Relaxed structures: Pt3In

The amount of As in Pt3In was varied, by putting it in place of one In atom in cells of 64, 32 and 16 atoms. In each cell the atoms and the lattice relaxed.

Pt3In (Pm-3m), relaxed in LDA (Quantum ESPRESSO):
{"group": "Pm-3m", "cell": {"a": 3.96}, "sites": [["In", "1a", 0, 0, 0], ["Pt", "3c", 0, 0.5, 0.5]]}

Pt3In (Pm-3m), relaxed in LAK (VASP):
{"group": "Pm-3m", "cell": {"a": 4.082}, "sites": [["In", "1a", 0, 0, 0], ["Pt", "3c", 0, 0.5, 0.5]]}

Pt3In (Pm-3m), relaxed in HSEsol (our DFT code):
{"group": "Pm-3m", "cell": {"a": 3.972}, "sites": [["In", "1a", 0, 0, 0], ["Pt", "3c", 0, 0.5, 0.5]]}

As substituting for In in Pt3In (Pm-3m), 6.25% As, relaxed in r2SCAN (our DFT code):
{"group": "Fm-3m", "cell": {"a": 16.043}, "sites": [["As", "4a", 0, 0, 0], ["In", "4b", 0, 0, 0.5], ["In", "8c", 0.25, 0.25, 0.25], ["In", "24d", 0, 0.25, 0.25], ["In", "24e", 0, 0, 0.2507], ["Pt", "48h", 0, 0.1243, 0.1243], ["Pt", "48i", 0, 0.125, 0.375], ["Pt", "96k", 0.1248, 0.1248, 0.2498]]}

As substituting for In in Pt3In (Pm-3m), 6.25% As, relaxed in PBEsol (our DFT code):
{"group": "Fm-3m", "cell": {"a": 15.957}, "sites": [["As", "4a", 0, 0, 0], ["In", "4b", 0, 0, 0.5], ["In", "8c", 0.25, 0.25, 0.25], ["In", "24d", 0, 0.25, 0.25], ["In", "24e", 0, 0, 0.2506], ["Pt", "48h", 0, 0.1242, 0.1242], ["Pt", "48i", 0, 0.125, 0.375], ["Pt", "96k", 0.1248, 0.1248, 0.2498]]}

As substituting for In in Pt3In (Pm-3m), 12.5% As, relaxed in r2SCAN (our DFT code):
{"group": "Pm-3m", "cell": {"a": 8.014}, "sites": [["As", "1a", 0, 0, 0], ["In", "1b", 0.5, 0.5, 0.5], ["In", "3c", 0, 0.5, 0.5], ["In", "3d", 0, 0, 0.5], ["Pt", "12i", 0, 0.2486, 0.2486], ["Pt", "12j", 0.2494, 0.2494, 0.5]]}

As substituting for In in Pt3In (Pm-3m), 12.5% As, relaxed in PBEsol (our DFT code):
{"group": "Pm-3m", "cell": {"a": 7.971}, "sites": [["As", "1a", 0, 0, 0], ["In", "1b", 0.5, 0.5, 0.5], ["In", "3c", 0, 0.5, 0.5], ["In", "3d", 0, 0, 0.5], ["Pt", "12i", 0, 0.2485, 0.2485], ["Pt", "12j", 0.2494, 0.2494, 0.5]]}

As substituting for In in Pt3In (Pm-3m), 25% As, relaxed in r2SCAN (our DFT code):
{"group": "Im-3m", "cell": {"a": 8.002}, "sites": [["As", "2a", 0, 0, 0], ["In", "6b", 0, 0, 0.5], ["Pt", "24h", 0, 0.2493, 0.2493]]}

As substituting for In in Pt3In (Pm-3m), 25% As, relaxed in PBEsol (our DFT code):
{"group": "Im-3m", "cell": {"a": 7.959}, "sites": [["As", "2a", 0, 0, 0], ["In", "6b", 0, 0, 0.5], ["Pt", "24h", 0, 0.2492, 0.2492]]}

As substituting for In in Pt3In (Pm-3m), 25% As, relaxed in LDA (Quantum ESPRESSO):
{"group": "Im-3m", "cell": {"a": 7.898}, "sites": [["As", "2a", 0, 0, 0], ["In", "6b", 0, 0, 0.5], ["Pt", "24h", 0, 0.2494, 0.2494]]}

As substituting for In in Pt3In (Pm-3m), 25% As, relaxed in LAK (VASP):
{"group": "Im-3m", "cell": {"a": 8.136}, "sites": [["As", "2a", 0, 0, 0], ["In", "6b", 0, 0, 0.5], ["Pt", "24h", 0, 0.2494, 0.2494]]}

As substituting for In in Pt3In (Pm-3m), 25% As, relaxed in HSE06 (our DFT code):
{"group": "Im-3m", "cell": {"a": 7.979}, "sites": [["As", "2a", 0, 0, 0], ["In", "6b", 0, 0, 0.5], ["Pt", "24h", 0, 0.249, 0.249]]}

As substituting for In in Pt3In (Pm-3m), 25% As, relaxed in HSEsol (our DFT code):
{"group": "Im-3m", "cell": {"a": 7.914}, "sites": [["As", "2a", 0, 0, 0], ["In", "6b", 0, 0, 0.5], ["Pt", "24h", 0, 0.249, 0.249]]}
